Computed properties of RbKCdO2 (I4mm)

The starting structure is a calculated one from the Open Quantum Materials Database.

We optimised the atoms and lattice with plane-wave r2SCAN in our DFT code, keeping the symmetry. We then ran the hybrid HSE06 (our DFT code) and RPA@r2SCAN (VASP) on the result. For comparison we relaxed it with PBEsol (our DFT code).

Computing times, on virtual CPUs of a shared AMD EPYC server
Method | k-points | One run
r2SCAN (our DFT code) | 9×9×9 | 69 s on 1 CPU
r2SCAN (GPAW) | 9×9×9 | not given
PBEsol (our DFT code) | 9×9×9 | 40 s on 1 CPU
r2SCAN+D3(BJ) (GPAW) | 9×9×9 | not given
B3PW91 (VASP) | 5×5×5 | not given
HSE06 (our DFT code) | 5×5×5 | 41 s on 2 CPUs
RPA@r2SCAN (VASP) | n/a | not given
One run is the wall time to compute the 5-atom cell from scratch, at fixed geometry with those k-points, plus any analysis of its bands, orbitals and charges, which differs between methods. The RPA's time for a cell covers about twenty starts of its program, on the primitive cell and several k-meshes, which count as one run.

The RPA's numerical error is about 5 meV per atom in a crystal with a clear gap and 15 in one without, or at times three times that, so it doesn't resolve smaller differences.

The crystal is tetragonal (I4mm). Its primitive cell in POSCAR format:
RbKCdO2
1.0
0 -3.9976 0
-3.9976 0 0
1.9988 -1.9988 -7.1517
O K Rb Cd
2 1 1 1
Direct
0.5336 0.4664 0.9329
0.8071 0.1929 0.3858
0.3416 0.6584 0.3169
0.9985 0.0015 0.003
0.6703 0.3297 0.6595

Rb has 5 O at 2.74 to 2.87 Å; K has 5 O at 2.75 to 2.87 Å.

Property | Method and value
Band gap (eV) | r2SCAN gives 2.07, HSE06 gives 3.04, PBEsol gives 1.73
Formation energy (eV/atom) | r2SCAN gives −1.211, PBEsol gives −1.110, RPA@r2SCAN gives −1.240
Volume per atom (Å³) | r2SCAN gives 22.86, PBEsol gives 22.49
Bulk modulus (GPa) | PBEsol gives 30
Harmonic-mean electron mass (m_e) | r2SCAN gives 0.711, PBEsol gives 0.664
Harmonic-mean hole mass (m_e) | r2SCAN gives 2.13, PBEsol gives 1.98
Shear modulus (GPa) | PBEsol gives 13

In r2SCAN the gap is direct; the valence edge is mainly O p. AK13 in the program VASP disagrees on the harmonic-mean electron mass, giving 1.536 m_e. The machine-learned potential MACE-MPA-0 disagrees on the volume per atom, giving 24.55 Å³. The cohesive energies that follow leave out zero-point motion and spin-orbit coupling. Auxiliary-field quantum Monte Carlo (AFQMC, in our DFT code with VASP) gives a cohesive energy of 2.86 ± 0.09 eV/atom at the r2SCAN geometry, while PBEsol gives 3.05, r2SCAN gives 2.87, Hartree-Fock gives 1.23 and the RPA on Hartree-Fock's orbitals gives 2.50.

At 0 K, PBEsol finds no imaginary vibration at the zone centre.